Relaxed structures: MgZnO2

A uniaxial stress strained MgZnO2 along [0001]. Positive strain is tensile. The atoms and the rest of the lattice relaxed, so that the only stress is the imposed one.

MgZnO2 (P3m1), relaxed in PBEsol (VASP):
{"group": "P3m1", "cell": {"a": 3.267, "c": 5.13}, "sites": [["Mg", "1a", 0, 0, 0.9933], ["O", "1a", 0, 0, 0.381], ["O", "1b", "1/3", "2/3", 0.8862], ["Zn", "1b", "1/3", "2/3", 0.5001]]}

MgZnO2 (P3m1), relaxed in PBEsol+D3 (SIESTA):
{"group": "P3m1", "cell": {"a": 3.283, "c": 5.065}, "sites": [["Mg", "1a", 0, 0, 0.9907], ["O", "1a", 0, 0, 0.3843], ["O", "1b", "1/3", "2/3", 0.8884], ["Zn", "1b", "1/3", "2/3", 0.4972]]}

MgZnO2 (P3m1), +1.5% uniaxial strain along [0001], relaxed in PBEsol (VASP):
{"group": "P3m1", "cell": {"a": 3.252, "c": 5.207}, "sites": [["Mg", "1a", 0, 0, 0.9956], ["O", "1a", 0, 0, 0.3785], ["O", "1b", "1/3", "2/3", 0.8837], ["Zn", "1b", "1/3", "2/3", 0.5028]]}

MgZnO2 (P3m1), +1.5% uniaxial strain along [0001], relaxed in PBEsol+D3 (SIESTA):
{"group": "P3m1", "cell": {"a": 3.266, "c": 5.14}, "sites": [["Mg", "1a", 0, 0, 0.9934], ["O", "1a", 0, 0, 0.3814], ["O", "1b", "1/3", "2/3", 0.8856], ["Zn", "1b", "1/3", "2/3", 0.5001]]}

MgZnO2 (P3m1), +3% uniaxial strain along [0001], relaxed in PBEsol (VASP):
{"group": "P3m1", "cell": {"a": 3.238, "c": 5.284}, "sites": [["Mg", "1a", 0, 0, 0.9977], ["O", "1a", 0, 0, 0.3763], ["O", "1b", "1/3", "2/3", 0.8814], ["Zn", "1b", "1/3", "2/3", 0.5052]]}

MgZnO2 (P3m1), +3% uniaxial strain along [0001], relaxed in PBEsol+D3 (SIESTA):
{"group": "P3m1", "cell": {"a": 3.25, "c": 5.216}, "sites": [["Mg", "1a", 0, 0, 0.9959], ["O", "1a", 0, 0, 0.3788], ["O", "1b", "1/3", "2/3", 0.883], ["Zn", "1b", "1/3", "2/3", 0.503]]}

MgZnO2 (P3m1), +4.5% uniaxial strain along [0001], relaxed in PBEsol (VASP):
{"group": "P3m1", "cell": {"a": 3.224, "c": 5.361}, "sites": [["Mg", "1a", 0, 0, 0.9995], ["O", "1a", 0, 0, 0.3743], ["O", "1b", "1/3", "2/3", 0.8794], ["Zn", "1b", "1/3", "2/3", 0.5074]]}

MgZnO2 (P3m1), +4.5% uniaxial strain along [0001], relaxed in PBEsol+D3 (SIESTA):
{"group": "P3m1", "cell": {"a": 3.236, "c": 5.292}, "sites": [["Mg", "1a", 0, 0, 0.9981], ["O", "1a", 0, 0, 0.3766], ["O", "1b", "1/3", "2/3", 0.8806], ["Zn", "1b", "1/3", "2/3", 0.5053]]}

MgZnO2 (P3m1), +4.5% uniaxial strain along [0001], other dimensions held, relaxed in PBEsol (VASP):
{"group": "P3m1", "cell": {"a": 3.267, "c": 5.361}, "sites": [["Mg", "1a", 0, 0, 0.9979], ["O", "1a", 0, 0, 0.3763], ["O", "1b", "1/3", "2/3", 0.8807], ["Zn", "1b", "1/3", "2/3", 0.5058]]}

MgZnO2 (P3m1), +4.5% uniaxial strain along [0001], other dimensions held, relaxed in PBEsol+D3 (SIESTA):
{"group": "P3m1", "cell": {"a": 3.284, "c": 5.292}, "sites": [["Mg", "1a", 0, 0, 0.9962], ["O", "1a", 0, 0, 0.3789], ["O", "1b", "1/3", "2/3", 0.882], ["Zn", "1b", "1/3", "2/3", 0.5035]]}
